Relaxed structures: GaSe

In GaSe, one Se atom in 24 (site 3 of 4) was replaced by Al, Te or Bi. All runs used one cell of 48 atoms, in which the atoms and the lattice relaxed.

GaSe (P63mc), relaxed in r2SCAN+D3(BJ):
{"group": "P6_3mc", "cell": {"a": 3.754, "c": 32.193}, "sites": [["Ga", "2a", 0, 0, 0.0014], ["Ga", "2a", 0, 0, 0.0768], ["Ga", "2b", "1/3", "2/3", 0.751], ["Ga", "2b", "1/3", "2/3", 0.8265], ["Se", "2a", 0, 0, 0.2152], ["Se", "2a", 0, 0, 0.3624], ["Se", "2b", "1/3", "2/3", 0.1127], ["Se", "2b", "1/3", "2/3", 0.9655]]}

GaSe (P63mc), relaxed in rVV10:
{"group": "P6_3mc", "cell": {"a": 3.845, "c": 32.102}, "sites": [["Ga", "2a", 0, 0, 0.4221], ["Ga", "2a", 0, 0, 0.4993], ["Ga", "2b", "1/3", "2/3", 0.1728], ["Ga", "2b", "1/3", "2/3", 0.25], ["Se", "2a", 0, 0, 0.1361], ["Se", "2a", 0, 0, 0.2867], ["Se", "2b", "1/3", "2/3", 0.036], ["Se", "2b", "1/3", "2/3", 0.8854]]}

GaSe (P63mc), relaxed in HSE06+D3(BJ):
{"group": "P6_3mc", "cell": {"a": 3.728, "c": 31.383}, "sites": [["Ga", "2a", 0, 0, 0.4221], ["Ga", "2a", 0, 0, 0.4995], ["Ga", "2b", "1/3", "2/3", 0.1727], ["Ga", "2b", "1/3", "2/3", 0.25], ["Se", "2a", 0, 0, 0.1358], ["Se", "2a", 0, 0, 0.2869], ["Se", "2b", "1/3", "2/3", 0.0364], ["Se", "2b", "1/3", "2/3", 0.8852]]}

Al substituting for Se (site 3 of 4) in GaSe (P63mc), 1 in 24, spin-polarized, relaxed in r2SCAN+D3(BJ):
{"group": "P31m", "cell": {"a": 6.54, "c": 31.912}, "sites": [["Al", "1a", 0, 0, 0.474], ["Ga", "1a", 0, 0, 0.2514], ["Ga", "1a", 0, 0, 0.3273], ["Ga", "2b", "1/3", "2/3", 0.2526], ["Ga", "2b", "1/3", "2/3", 0.329], ["Ga", "3c", 0, 0.3334, 0.826], ["Ga", "3c", 0, 0.3335, 0.7498], ["Ga", "3c", 0, 0.6466, 0.4987], ["Ga", "3c", 0, 0.6582, 0.5754], ["Ga", "3c", 0, 0.6666, 0.0015], ["Ga", "3c", 0, 0.6667, 0.0776], ["Se", "1a", 0, 0, 0.6087], ["Se", "2b", "1/3", "2/3", 0.4617], ["Se", "2b", "1/3", "2/3", 0.6129], ["Se", "3c", 0, 0.3333, 0.1136], ["Se", "3c", 0, 0.3333, 0.9657], ["Se", "3c", 0, 0.6651, 0.2165], ["Se", "3c", 0, 0.6667, 0.8619], ["Se", "3c", 0, 0.6669, 0.714], ["Se", "3c", 0, 0.6702, 0.3645]]}

Al substituting for Se (site 3 of 4) in GaSe (P63mc), 1 in 24, spin-polarized, relaxed in rVV10:
{"group": "P31m", "cell": {"a": 6.7, "c": 31.782}, "sites": [["Al", "1a", 0, 0, 0.4669], ["Ga", "1a", 0, 0, 0.25], ["Ga", "1a", 0, 0, 0.3276], ["Ga", "2b", "1/3", "2/3", 0.2517], ["Ga", "2b", "1/3", "2/3", 0.33], ["Ga", "3c", 0, 0.3334, 0.7487], ["Ga", "3c", 0, 0.3334, 0.8267], ["Ga", "3c", 0, 0.6579, 0.4979], ["Ga", "3c", 0, 0.6636, 0.5767], ["Ga", "3c", 0, 0.6666, 0.0007], ["Ga", "3c", 0, 0.6666, 0.0787], ["Se", "1a", 0, 0, 0.6128], ["Se", "2b", "1/3", "2/3", 0.4616], ["Se", "2b", "1/3", "2/3", 0.6145], ["Se", "3c", 0, 0.3332, 0.1156], ["Se", "3c", 0, 0.3333, 0.9641], ["Se", "3c", 0, 0.6646, 0.2145], ["Se", "3c", 0, 0.6667, 0.8636], ["Se", "3c", 0, 0.6667, 0.712], ["Se", "3c", 0, 0.6718, 0.3663]]}

Te substituting for Se (site 3 of 4) in GaSe (P63mc), 1 in 24, relaxed in r2SCAN+D3(BJ):
{"group": "P31m", "cell": {"a": 6.525, "c": 32.3}, "sites": [["Ga", "1a", 0, 0, 0.2495], ["Ga", "1a", 0, 0, 0.3248], ["Ga", "2b", "1/3", "2/3", 0.2492], ["Ga", "2b", "1/3", "2/3", 0.3245], ["Ga", "3c", 0, 0.3334, 0.8271], ["Ga", "3c", 0, 0.3334, 0.7519], ["Ga", "3c", 0, 0.6553, 0.5037], ["Ga", "3c", 0, 0.6633, 0.5788], ["Ga", "3c", 0, 0.6667, 0.0763], ["Ga", "3c", 0, 0.6667, 0.001], ["Se", "1a", 0, 0, 0.6132], ["Se", "2b", "1/3", "2/3", 0.4674], ["Se", "2b", "1/3", "2/3", 0.615], ["Se", "3c", 0, 0.3333, 0.9655], ["Se", "3c", 0, 0.3333, 0.1119], ["Se", "3c", 0, 0.6658, 0.3601], ["Se", "3c", 0, 0.6667, 0.8627], ["Se", "3c", 0, 0.6668, 0.7164], ["Se", "3c", 0, 0.667, 0.2138], ["Te", "1a", 0, 0, 0.4621]]}

Te substituting for Se (site 3 of 4) in GaSe (P63mc), 1 in 24, relaxed in rVV10:
{"group": "P31m", "cell": {"a": 6.683, "c": 32.204}, "sites": [["Ga", "1a", 0, 0, 0.2484], ["Ga", "1a", 0, 0, 0.3254], ["Ga", "2b", "1/3", "2/3", 0.2482], ["Ga", "2b", "1/3", "2/3", 0.3251], ["Ga", "3c", 0, 0.3334, 0.8278], ["Ga", "3c", 0, 0.3334, 0.7509], ["Ga", "3c", 0, 0.6557, 0.503], ["Ga", "3c", 0, 0.6633, 0.5798], ["Ga", "3c", 0, 0.6667, 0.0773], ["Ga", "3c", 0, 0.6667, 0.0003], ["Se", "1a", 0, 0, 0.6151], ["Se", "2b", "1/3", "2/3", 0.4658], ["Se", "2b", "1/3", "2/3", 0.6169], ["Se", "3c", 0, 0.3333, 0.9639], ["Se", "3c", 0, 0.3333, 0.1138], ["Se", "3c", 0, 0.6656, 0.3617], ["Se", "3c", 0, 0.6667, 0.8643], ["Se", "3c", 0, 0.6668, 0.7145], ["Se", "3c", 0, 0.667, 0.2119], ["Te", "1a", 0, 0, 0.4605]]}

Te substituting for Se (site 3 of 4) in GaSe (P63mc), 1 in 24, relaxed in HSE06+D3(BJ):
{"group": "P31m", "cell": {"a": 6.477, "c": 31.441}, "sites": [["Ga", "1a", 0, 0, 0.2485], ["Ga", "1a", 0, 0, 0.3258], ["Ga", "2b", "1/3", "2/3", 0.2482], ["Ga", "2b", "1/3", "2/3", 0.3254], ["Ga", "3c", 0, 0.3334, 0.8281], ["Ga", "3c", 0, 0.3335, 0.7509], ["Ga", "3c", 0, 0.6538, 0.5027], ["Ga", "3c", 0, 0.6623, 0.5798], ["Ga", "3c", 0, 0.6667, 0.0773], ["Ga", "3c", 0, 0.6667, 0.0001], ["Se", "1a", 0, 0, 0.6149], ["Se", "2b", "1/3", "2/3", 0.4649], ["Se", "2b", "1/3", "2/3", 0.6172], ["Se", "3c", 0, 0.3333, 0.9635], ["Se", "3c", 0, 0.3333, 0.1139], ["Se", "3c", 0, 0.6655, 0.3623], ["Se", "3c", 0, 0.6667, 0.8647], ["Se", "3c", 0, 0.6669, 0.7143], ["Se", "3c", 0, 0.6671, 0.2117], ["Te", "1a", 0, 0, 0.4605]]}

Bi substituting for Se (site 3 of 4) in GaSe (P63mc), 1 in 24, relaxed in r2SCAN+D3(BJ):
{"group": "P31m", "cell": {"a": 6.548, "c": 32.009}, "sites": [["Bi", "1a", 0, 0, 0.4565], ["Ga", "1a", 0, 0, 0.2499], ["Ga", "1a", 0, 0, 0.3258], ["Ga", "2b", "1/3", "2/3", 0.2498], ["Ga", "2b", "1/3", "2/3", 0.3257], ["Ga", "3c", 0, 0.3333, 0.8263], ["Ga", "3c", 0, 0.3334, 0.7503], ["Ga", "3c", 0, 0.6652, 0.5797], ["Ga", "3c", 0, 0.6662, 0.5036], ["Ga", "3c", 0, 0.6667, 0.0764], ["Ga", "3c", 0, 0.6667, 0.0005], ["Se", "1a", 0, 0, 0.615], ["Se", "2b", "1/3", "2/3", 0.4702], ["Se", "2b", "1/3", "2/3", 0.6158], ["Se", "3c", 0, 0.3333, 0.1121], ["Se", "3c", 0, 0.3333, 0.9648], ["Se", "3c", 0, 0.6662, 0.3614], ["Se", "3c", 0, 0.6667, 0.7149], ["Se", "3c", 0, 0.6667, 0.862], ["Se", "3c", 0, 0.6668, 0.2141]]}

Bi substituting for Se (site 3 of 4) in GaSe (P63mc), 1 in 24, relaxed in rVV10:
{"group": "P31m", "cell": {"a": 6.707, "c": 31.977}, "sites": [["Bi", "1a", 0, 0, 0.4546], ["Ga", "1a", 0, 0, 0.2482], ["Ga", "1a", 0, 0, 0.3258], ["Ga", "2b", "1/3", "2/3", 0.2483], ["Ga", "2b", "1/3", "2/3", 0.3259], ["Ga", "3c", 0, 0.3334, 0.8273], ["Ga", "3c", 0, 0.3334, 0.7497], ["Ga", "3c", 0, 0.6648, 0.5809], ["Ga", "3c", 0, 0.6667, 0.0774], ["Ga", "3c", 0, 0.6667, 0.9998], ["Ga", "3c", 0, 0.6676, 0.5031], ["Se", "1a", 0, 0, 0.6171], ["Se", "2b", "1/3", "2/3", 0.469], ["Se", "2b", "1/3", "2/3", 0.6181], ["Se", "3c", 0, 0.3333, 0.1139], ["Se", "3c", 0, 0.3333, 0.9634], ["Se", "3c", 0, 0.6664, 0.3624], ["Se", "3c", 0, 0.6667, 0.7135], ["Se", "3c", 0, 0.6667, 0.8638], ["Se", "3c", 0, 0.6668, 0.2118]]}
